Relaxed structures: SiSb4Se7

In SiSb4Se7, every Si atom was replaced by Ge or Sn. Each began in the structure of SiSb4Se7, and the atoms and the lattice relaxed within its symmetry.

SiSb4Se7 (P-3m1), relaxed in rev-vdW-DF2 (VASP):
{"group": "P-3m1", "cell": {"a": 4.024, "c": 22.159}, "sites": [["Sb", "2d", "1/3", "2/3", 0.1547], ["Sb", "2d", "1/3", "2/3", 0.4145], ["Se", "1b", 0, 0, 0.5], ["Se", "2c", 0, 0, 0.2262], ["Se", "2d", "1/3", "2/3", 0.6571], ["Se", "2d", "1/3", "2/3", 0.9323], ["Si", "1a", 0, 0, 0]]}

SiSb4Se7 (P-3m1), relaxed in vdW-DF2 (SIESTA):
{"group": "P-3m1", "cell": {"a": 4.254, "c": 23.372}, "sites": [["Sb", "2d", "1/3", "2/3", 0.1559], ["Sb", "2d", "1/3", "2/3", 0.4149], ["Se", "1b", 0, 0, 0.5], ["Se", "2c", 0, 0, 0.224], ["Se", "2d", "1/3", "2/3", 0.6535], ["Se", "2d", "1/3", "2/3", 0.9311], ["Si", "1a", 0, 0, 0]]}

GeSb4Se7 (P-3m1), relaxed in rev-vdW-DF2 (VASP):
{"group": "P-3m1", "cell": {"a": 4.048, "c": 22.202}, "sites": [["Ge", "1a", 0, 0, 0], ["Sb", "2d", "1/3", "2/3", 0.1575], ["Sb", "2d", "1/3", "2/3", 0.4152], ["Se", "1b", 0, 0, 0.5], ["Se", "2c", 0, 0, 0.2281], ["Se", "2d", "1/3", "2/3", 0.6558], ["Se", "2d", "1/3", "2/3", 0.9281]]}

GeSb4Se7 (P-3m1), relaxed in BEEF-vdW (VASP):
{"group": "P-3m1", "cell": {"a": 4.092, "c": 23.821}, "sites": [["Ge", "1a", 0, 0, 0], ["Sb", "2d", "1/3", "2/3", 0.1498], ["Sb", "2d", "1/3", "2/3", 0.4197], ["Se", "1b", 0, 0, 0.5], ["Se", "2c", 0, 0, 0.2149], ["Se", "2d", "1/3", "2/3", 0.6459], ["Se", "2d", "1/3", "2/3", 0.9314]]}

GeSb4Se7 (P-3m1), relaxed in vdW-DF2 (SIESTA):
{"group": "P-3m1", "cell": {"a": 4.273, "c": 23.395}, "sites": [["Ge", "1a", 0, 0, 0], ["Sb", "2d", "1/3", "2/3", 0.1582], ["Sb", "2d", "1/3", "2/3", 0.4153], ["Se", "1b", 0, 0, 0.5], ["Se", "2c", 0, 0, 0.2257], ["Se", "2d", "1/3", "2/3", 0.6527], ["Se", "2d", "1/3", "2/3", 0.9278]]}

SnSb4Se7 (P-3m1), relaxed in r2SCAN+rVV10 (VASP):
{"group": "P-3m1", "cell": {"a": 4.061, "c": 22.74}, "sites": [["Sb", "2d", "1/3", "2/3", 0.162], ["Sb", "2d", "1/3", "2/3", 0.4182], ["Se", "1b", 0, 0, 0.5], ["Se", "2c", 0, 0, 0.2288], ["Se", "2d", "1/3", "2/3", 0.6494], ["Se", "2d", "1/3", "2/3", 0.9209], ["Sn", "1a", 0, 0, 0]]}

SnSb4Se7 (P-3m1), relaxed in vdW-DF2 (SIESTA):
{"group": "P-3m1", "cell": {"a": 4.317, "c": 23.564}, "sites": [["Sb", "2d", "1/3", "2/3", 0.1649], ["Sb", "2d", "1/3", "2/3", 0.4165], ["Se", "1b", 0, 0, 0.5], ["Se", "2c", 0, 0, 0.2309], ["Se", "2d", "1/3", "2/3", 0.6502], ["Se", "2d", "1/3", "2/3", 0.9199], ["Sn", "1a", 0, 0, 0]]}
